Relaxed structures: Zn8S4Se3Te

In Zn8S4Se3Te, one S atom in 12 (site 3 of 4) was replaced by P, Br or Sb. All runs used one cell of 48 atoms, in which the atoms and the lattice relaxed.

Zn8S4Se3Te (P3m1), relaxed in PBEsol:
{"group": "P3m1", "cell": {"a": 3.922, "c": 25.686}, "sites": [["S", "1b", "1/3", "2/3", 0.0208], ["S", "1b", "1/3", "2/3", 0.6569], ["S", "1c", "2/3", "1/3", 0.5391], ["S", "1c", "2/3", "1/3", 0.7752], ["Se", "1a", 0, 0, 0.417], ["Se", "1a", 0, 0, 0.8988], ["Se", "1b", "1/3", "2/3", 0.2891], ["Te", "1c", "2/3", "1/3", 0.1542], ["Zn", "1a", 0, 0, 0.5121], ["Zn", "1a", 0, 0, 0.9939], ["Zn", "1b", "1/3", "2/3", 0.1102], ["Zn", "1b", "1/3", "2/3", 0.3839], ["Zn", "1b", "1/3", "2/3", 0.7477], ["Zn", "1c", "2/3", "1/3", 0.2558], ["Zn", "1c", "2/3", "1/3", 0.6297], ["Zn", "1c", "2/3", "1/3", 0.8654]]}

P substituting for S (site 3 of 4) in Zn8S4Se3Te (P3m1), 1 in 12, spin-polarized, relaxed in r2SCAN:
{"group": "P31m", "cell": {"a": 6.82, "c": 25.999}, "sites": [["P", "1a", 0, 0, 0.6571], ["S", "1a", 0, 0, 0.0211], ["S", "2b", "1/3", "2/3", 0.0209], ["S", "2b", "1/3", "2/3", 0.6565], ["S", "3c", 0, 0.3355, 0.7762], ["S", "3c", 0, 0.3356, 0.5382], ["Se", "1a", 0, 0, 0.2893], ["Se", "2b", "1/3", "2/3", 0.2896], ["Se", "3c", 0, 0.6671, 0.4167], ["Se", "3c", 0, 0.6677, 0.8991], ["Te", "3c", 0, 0.3336, 0.1548], ["Zn", "1a", 0, 0, 0.1089], ["Zn", "1a", 0, 0, 0.3849], ["Zn", "1a", 0, 0, 0.7453], ["Zn", "2b", "1/3", "2/3", 0.1087], ["Zn", "2b", "1/3", "2/3", 0.3854], ["Zn", "2b", "1/3", "2/3", 0.7467], ["Zn", "3c", 0, 0.3262, 0.6302], ["Zn", "3c", 0, 0.3336, 0.2576], ["Zn", "3c", 0, 0.3348, 0.8645], ["Zn", "3c", 0, 0.6669, 0.9921], ["Zn", "3c", 0, 0.6684, 0.5129]]}

P substituting for S (site 3 of 4) in Zn8S4Se3Te (P3m1), 1 in 12, spin-polarized, relaxed in PBEsol:
{"group": "P31m", "cell": {"a": 6.775, "c": 25.846}, "sites": [["P", "1a", 0, 0, 0.6569], ["S", "1a", 0, 0, 0.021], ["S", "2b", "1/3", "2/3", 0.0207], ["S", "2b", "1/3", "2/3", 0.6563], ["S", "3c", 0, 0.3353, 0.7759], ["S", "3c", 0, 0.3357, 0.5385], ["Se", "1a", 0, 0, 0.2894], ["Se", "2b", "1/3", "2/3", 0.2898], ["Se", "3c", 0, 0.6672, 0.4171], ["Se", "3c", 0, 0.6678, 0.899], ["Te", "3c", 0, 0.3336, 0.155], ["Zn", "1a", 0, 0, 0.1088], ["Zn", "1a", 0, 0, 0.3849], ["Zn", "1a", 0, 0, 0.7453], ["Zn", "2b", "1/3", "2/3", 0.1085], ["Zn", "2b", "1/3", "2/3", 0.3854], ["Zn", "2b", "1/3", "2/3", 0.7465], ["Zn", "3c", 0, 0.3269, 0.6302], ["Zn", "3c", 0, 0.3337, 0.2575], ["Zn", "3c", 0, 0.335, 0.8642], ["Zn", "3c", 0, 0.667, 0.9921], ["Zn", "3c", 0, 0.6685, 0.5133]]}

Br substituting for S (site 3 of 4) in Zn8S4Se3Te (P3m1), 1 in 12, relaxed in r2SCAN:
{"group": "P31m", "cell": {"a": 6.902, "c": 25.918}, "sites": [["Br", "1a", 0, 0, 0.3432], ["S", "1a", 0, 0, 0.9785], ["S", "2b", "1/3", "2/3", 0.3415], ["S", "2b", "1/3", "2/3", 0.9786], ["S", "3c", 0, 0.6651, 0.2229], ["S", "3c", 0, 0.6662, 0.4633], ["Se", "1a", 0, 0, 0.7124], ["Se", "2b", "1/3", "2/3", 0.7122], ["Se", "3c", 0, 0.3324, 0.0999], ["Se", "3c", 0, 0.3329, 0.5853], ["Te", "3c", 0, 0.6666, 0.8465], ["Zn", "1a", 0, 0, 0.2398], ["Zn", "1a", 0, 0, 0.6181], ["Zn", "1a", 0, 0, 0.889], ["Zn", "2b", "1/3", "2/3", 0.2488], ["Zn", "2b", "1/3", "2/3", 0.6179], ["Zn", "2b", "1/3", "2/3", 0.8892], ["Zn", "3c", 0, 0.3332, 0.0041], ["Zn", "3c", 0, 0.3341, 0.4909], ["Zn", "3c", 0, 0.6252, 0.3753], ["Zn", "3c", 0, 0.6649, 0.1315], ["Zn", "3c", 0, 0.6665, 0.7449]]}

Br substituting for S (site 3 of 4) in Zn8S4Se3Te (P3m1), 1 in 12, relaxed in PBEsol:
{"group": "P31m", "cell": {"a": 6.855, "c": 25.762}, "sites": [["Br", "1a", 0, 0, 0.3433], ["S", "1a", 0, 0, 0.9786], ["S", "2b", "1/3", "2/3", 0.3414], ["S", "2b", "1/3", "2/3", 0.9788], ["S", "3c", 0, 0.6649, 0.2231], ["S", "3c", 0, 0.6665, 0.4633], ["Se", "1a", 0, 0, 0.7124], ["Se", "2b", "1/3", "2/3", 0.7122], ["Se", "3c", 0, 0.3324, 0.0999], ["Se", "3c", 0, 0.3329, 0.5851], ["Te", "3c", 0, 0.6665, 0.8464], ["Zn", "1a", 0, 0, 0.2402], ["Zn", "1a", 0, 0, 0.6181], ["Zn", "1a", 0, 0, 0.8893], ["Zn", "2b", "1/3", "2/3", 0.2489], ["Zn", "2b", "1/3", "2/3", 0.6178], ["Zn", "2b", "1/3", "2/3", 0.8894], ["Zn", "3c", 0, 0.3332, 0.004], ["Zn", "3c", 0, 0.3343, 0.4906], ["Zn", "3c", 0, 0.627, 0.3751], ["Zn", "3c", 0, 0.6651, 0.1318], ["Zn", "3c", 0, 0.6665, 0.7449]]}

Sb substituting for S (site 3 of 4) in Zn8S4Se3Te (P3m1), 1 in 12, spin-polarized, relaxed in r2SCAN:
{"group": "P31m", "cell": {"a": 6.86, "c": 26.096}, "sites": [["S", "1a", 0, 0, 0.9774], ["S", "2b", "1/3", "2/3", 0.3426], ["S", "2b", "1/3", "2/3", 0.9779], ["S", "3c", 0, 0.6604, 0.2207], ["S", "3c", 0, 0.661, 0.4649], ["Sb", "1a", 0, 0, 0.3427], ["Se", "1a", 0, 0, 0.7125], ["Se", "2b", "1/3", "2/3", 0.7116], ["Se", "3c", 0, 0.3305, 0.0987], ["Se", "3c", 0, 0.3319, 0.5857], ["Te", "3c", 0, 0.6661, 0.8455], ["Zn", "1a", 0, 0, 0.2458], ["Zn", "1a", 0, 0, 0.6181], ["Zn", "1a", 0, 0, 0.8894], ["Zn", "2b", "1/3", "2/3", 0.2509], ["Zn", "2b", "1/3", "2/3", 0.6168], ["Zn", "2b", "1/3", "2/3", 0.89], ["Zn", "3c", 0, 0.3301, 0.4906], ["Zn", "3c", 0, 0.3326, 0.0055], ["Zn", "3c", 0, 0.6438, 0.3743], ["Zn", "3c", 0, 0.6624, 0.1321], ["Zn", "3c", 0, 0.6659, 0.7438]]}

Sb substituting for S (site 3 of 4) in Zn8S4Se3Te (P3m1), 1 in 12, spin-polarized, relaxed in PBEsol:
{"group": "P31m", "cell": {"a": 6.813, "c": 25.945}, "sites": [["S", "1a", 0, 0, 0.0225], ["S", "2b", "1/3", "2/3", 0.0218], ["S", "2b", "1/3", "2/3", 0.6573], ["S", "3c", 0, 0.339, 0.5353], ["S", "3c", 0, 0.3394, 0.779], ["Sb", "1a", 0, 0, 0.6573], ["Se", "1a", 0, 0, 0.2876], ["Se", "2b", "1/3", "2/3", 0.2885], ["Se", "3c", 0, 0.6682, 0.4146], ["Se", "3c", 0, 0.6697, 0.9012], ["Te", "3c", 0, 0.3341, 0.1547], ["Zn", "1a", 0, 0, 0.1104], ["Zn", "1a", 0, 0, 0.3819], ["Zn", "1a", 0, 0, 0.7543], ["Zn", "2b", "1/3", "2/3", 0.1097], ["Zn", "2b", "1/3", "2/3", 0.3833], ["Zn", "2b", "1/3", "2/3", 0.749], ["Zn", "3c", 0, 0.3343, 0.2562], ["Zn", "3c", 0, 0.3378, 0.8676], ["Zn", "3c", 0, 0.3561, 0.6258], ["Zn", "3c", 0, 0.6675, 0.9945], ["Zn", "3c", 0, 0.6701, 0.5097]]}
